Hexagonal ZrTaInC from first principles

ZrTaInC was modelled from ZrTiInC (P-6m2; itself made from Ti2AlC by substitution) by replacing Ti by Ta.

We optimised the atoms and lattice with plane-wave r2SCAN in VASP, keeping the symmetry. For comparison we relaxed it with PBEsol (GPAW) and the machine-learned potential PET-OMat-S.

Computing times, on virtual CPUs of a shared server
Method | k-points | One run
r2SCAN (VASP) | 13×13×3 | not given
r2SCAN (GPAW) | 13×13×3 | 1.8 min on 8 CPUs
PBEsol (GPAW) | 13×13×3 | 2.1 min on 2 CPUs
LAK (VASP) | 13×13×3 | not given
PET-OMat-S | n/a | under 1 s on 1 CPU
One run is the wall time to compute the 8-atom cell from scratch, at fixed geometry with those k-points, plus any analysis of its bands, orbitals and charges, which differs between methods.

The density of states is a broadened average over interpolated bands, and can be 20% or more from the value at the Fermi level itself. The formation energy's elemental references include diamond-cubic C.

The crystal is hexagonal (P-6m2). Its primitive cell in JSON:
{"lattice_angstrom": [[3.2297, 0.0, 0.0], [-1.6149, 2.797, 0.0], [0.0, 0.0, 14.8451]], "species": ["C", "C", "Ta", "Ta", "Zr", "Zr", "In", "In"], "fractional": [[0.0, 0.0, 0.7393], [0.0, 0.0, 0.2607], [0.6667, 0.3333, 0.3392], [0.6667, 0.3333, 0.6608], [0.3333, 0.6667, 0.8287], [0.3333, 0.6667, 0.1713], [0.3333, 0.6667, 0.5], [0.6667, 0.3333, 0.0]]}

At 0 K, PET-OMat-S finds no imaginary vibration in a supercell of 32 atoms.

Formation energy (eV/atom): r2SCAN gives −0.679, PBEsol gives −0.646, PET-OMat-S gives −0.589
Volume per atom (Å³): r2SCAN gives 16.76, PBEsol gives 16.34, PET-OMat-S gives 17.02
Bulk modulus (GPa): PET-OMat-S gives 136
Density of states at E_F (states/eV per atom): r2SCAN gives 0.35, PBEsol gives 0.34

It has no band gap in r2SCAN, and the states at the Fermi level are mainly Zr d and Ta d.